Crystal record: TaMo4Ni (P3m1)

This crystal was derived from WMo4Ni (P3m1; itself made from Mo by substitution) by replacing W by Ta.

PBEsol: plane-wave DFT (VASP), gave the structure
SevenNet-0: machine-learned potential, relaxed for itself
r2SCAN: meta-GGA DFT (Quantum ESPRESSO), at the PBEsol geometry

Computing times, on virtual CPUs of a shared Intel Xeon server
Method | k-points | One run
PBEsol (VASP) | 16×16×3 | not given
r2SCAN (Quantum ESPRESSO) | 16×16×3 | 13 min on 8 CPUs
SevenNet-0 | n/a | under 1 s on 1 CPU
One run is the wall time to compute the 6-atom cell from scratch, at fixed geometry with those k-points, plus any analysis of its bands, orbitals and charges, which differs between methods.

A machine-learned potential finds that this structure, once disturbed, distorts and gains at least 331 meV per atom. The properties listed below are for a state with no moment on Ni. The density of states is a broadened average over interpolated bands, and can be 20% or more from the value at the Fermi level itself.

The crystal is trigonal (P3m1). Its primitive cell in extended XYZ format, in Å:
6
Lattice="2.7365 0 0 -1.3682 2.3699 0 0 0 14.0907" pbc="T T T"
Ni 1.368 0.79 4.728
Mo 0 1.58 2.631
Mo 0 0 6.838
Mo 0 1.58 9.255
Mo 1.368 0.79 11.668
Ta 0 0 0.107

Property | Method and value
Formation energy (eV/atom) | PBEsol gives 0.349, SevenNet-0 gives 0.016
Volume per atom (Å³) | PBEsol gives 15.23, SevenNet-0 gives 15.77
Density of states at E_F (states/eV per atom) | PBEsol gives 1.12, r2SCAN gives 1.02

It has no band gap in PBEsol, and the states at the Fermi level are mainly Mo d.

At 0 K, SevenNet-0 finds it unstable, with imaginary vibration at the zone centre (down to 80i cm⁻¹). In PBEsol it is unstable against its elements.